Cubic Fe2GeS4 from first principles

This crystal was derived from Fe2AlO4 (Fd-3m) by replacing Al by Ge, then replacing O by S.

The geometry is from PBEsol (Quantum ESPRESSO, 40 Ry cutoff) under symmetry constraints. Single-point runs followed with LAK (VASP) and optB88-vdW (VASP).

Computing times, on virtual CPUs of a shared server
Method | k-points | One run
PBEsol (Quantum ESPRESSO) | 6×6×6 | 2 min on 4 CPUs
optB88-vdW (VASP) | 6×6×6 | not given
LAK (VASP) | 6×6×6 | not given
One run is the wall time to compute the 14-atom cell from scratch, at fixed geometry with those k-points, plus any analysis of its bands, orbitals and charges, which differs between methods.

The density of states is a broadened average over interpolated bands, and can be 20% or more from the value at the Fermi level itself. The properties listed below are for a state with no moment on Fe. The formation energy's elemental references include the S8 molecule.

The crystal is cubic (Fd-3m). Its primitive cell in POSCAR format:
Fe2GeS4
1.0
0 4.7962 4.7962
4.7962 0 4.7962
4.7962 4.7962 0
S Ge Fe
8 2 4
Direct
0.8568 0.4297 0.8568
0.3932 0.3932 0.8203
0.8203 0.3932 0.3932
0.3932 0.3932 0.3932
0.4297 0.8568 0.8568
0.8568 0.8568 0.8568
0.8568 0.8568 0.4297
0.3932 0.8203 0.3932
0.25 0.25 0.25
0 0 0
0.625 0.125 0.625
0.625 0.625 0.125
0.125 0.625 0.625
0.625 0.625 0.625

Formation energy (eV/atom): PBEsol gives −0.443
Volume per atom (Å³): PBEsol gives 15.76
Density of states within 0.4 eV of E_F (states/eV per atom): PBEsol gives 0.54, LAK gives 0.17, optB88-vdW gives 0.47

It has no band gap in PBEsol, and the states at the Fermi level are mainly Fe d.